Relaxed structures: HfZrNb2O8

A uniaxial stress strained HfZrNb2O8 along [001]. Positive strain is tensile. Indices refer to the conventional cell of the ordered crystal (Pm). The atoms and the rest of the lattice relaxed, so that the only stress is the imposed one.

HfZrNb2O8 (Pm), -1.5% uniaxial strain along [001], relaxed in PBEsol (VASP):
{"group": "Pm", "cell": {"a": 5.364, "b": 3.3, "c": 7.691, "beta": 106.69}, "sites": [["Hf", "1b", 0.4822, 0.5, 0.8], ["Nb", "1a", 0.0255, 0, 0.951], ["Nb", "1b", 0.4762, 0.5, 0.2991], ["O", "1a", 0.1937, 0, 0.7435], ["O", "1a", 0.1958, 0, 0.2367], ["O", "1a", 0.6644, 0, 0.2383], ["O", "1a", 0.6791, 0, 0.751], ["O", "1b", 0.3061, 0.5, 0.0103], ["O", "1b", 0.3105, 0.5, 0.5098], ["O", "1b", 0.8174, 0.5, 0.5039], ["O", "1b", 0.8333, 0.5, 0.0083], ["Zr", "1a", 0.0158, 0, 0.4481]]}

HfZrNb2O8 (Pm), -0.75% uniaxial strain along [001], relaxed in PBEsol (VASP):
{"group": "Pm", "cell": {"a": 5.356, "b": 3.289, "c": 7.75, "beta": 106.81}, "sites": [["Hf", "1b", 0.4815, 0.5, 0.8001], ["Nb", "1a", 0.0262, 0, 0.9508], ["Nb", "1b", 0.4753, 0.5, 0.2993], ["O", "1a", 0.1931, 0, 0.7434], ["O", "1a", 0.1951, 0, 0.2365], ["O", "1a", 0.6652, 0, 0.2389], ["O", "1a", 0.6799, 0, 0.7512], ["O", "1b", 0.3068, 0.5, 0.0105], ["O", "1b", 0.3111, 0.5, 0.5101], ["O", "1b", 0.8167, 0.5, 0.5033], ["O", "1b", 0.8326, 0.5, 0.0078], ["Zr", "1a", 0.0166, 0, 0.4481]]}

HfZrNb2O8 (Pm), +0.75% uniaxial strain along [001], relaxed in PBEsol (VASP):
{"group": "Pm", "cell": {"a": 5.34, "b": 3.27, "c": 7.867, "beta": 107.06}, "sites": [["Hf", "1b", 0.4803, 0.5, 0.8003], ["Nb", "1a", 0.0275, 0, 0.9504], ["Nb", "1b", 0.4737, 0.5, 0.2997], ["O", "1a", 0.1924, 0, 0.7433], ["O", "1a", 0.1936, 0, 0.2362], ["O", "1a", 0.6663, 0, 0.2402], ["O", "1a", 0.6816, 0, 0.7517], ["O", "1b", 0.3079, 0.5, 0.0107], ["O", "1b", 0.3121, 0.5, 0.5106], ["O", "1b", 0.8153, 0.5, 0.5022], ["O", "1b", 0.8312, 0.5, 0.0067], ["Zr", "1a", 0.0181, 0, 0.448]]}

HfZrNb2O8 (Pm), +1.5% uniaxial strain along [001], relaxed in PBEsol (VASP):
{"group": "Pm", "cell": {"a": 5.333, "b": 3.261, "c": 7.926, "beta": 107.2}, "sites": [["Hf", "1b", 0.4797, 0.5, 0.8004], ["Nb", "1a", 0.0281, 0, 0.9502], ["Nb", "1b", 0.4729, 0.5, 0.3], ["O", "1a", 0.192, 0, 0.7433], ["O", "1a", 0.193, 0, 0.236], ["O", "1a", 0.6667, 0, 0.2409], ["O", "1a", 0.6823, 0, 0.752], ["O", "1b", 0.3086, 0.5, 0.0108], ["O", "1b", 0.3125, 0.5, 0.5108], ["O", "1b", 0.8146, 0.5, 0.5016], ["O", "1b", 0.8308, 0.5, 0.0061], ["Zr", "1a", 0.0187, 0, 0.4479]]}

HfZrNb2O8 (Pm), +1.5% uniaxial strain along [001], other dimensions held, relaxed in PBEsol (VASP):
{"group": "Pm", "cell": {"a": 5.355, "b": 3.279, "c": 7.926, "beta": 107.16}, "sites": [["Hf", "1b", 0.4798, 0.5, 0.8004], ["Nb", "1a", 0.0282, 0, 0.9503], ["Nb", "1b", 0.4729, 0.5, 0.3], ["O", "1a", 0.1921, 0, 0.7434], ["O", "1a", 0.1932, 0, 0.2362], ["O", "1a", 0.666, 0, 0.2417], ["O", "1a", 0.6813, 0, 0.7531], ["O", "1b", 0.3085, 0.5, 0.0105], ["O", "1b", 0.3121, 0.5, 0.5107], ["O", "1b", 0.8153, 0.5, 0.5008], ["O", "1b", 0.8319, 0.5, 0.0051], ["Zr", "1a", 0.0185, 0, 0.4478]]}
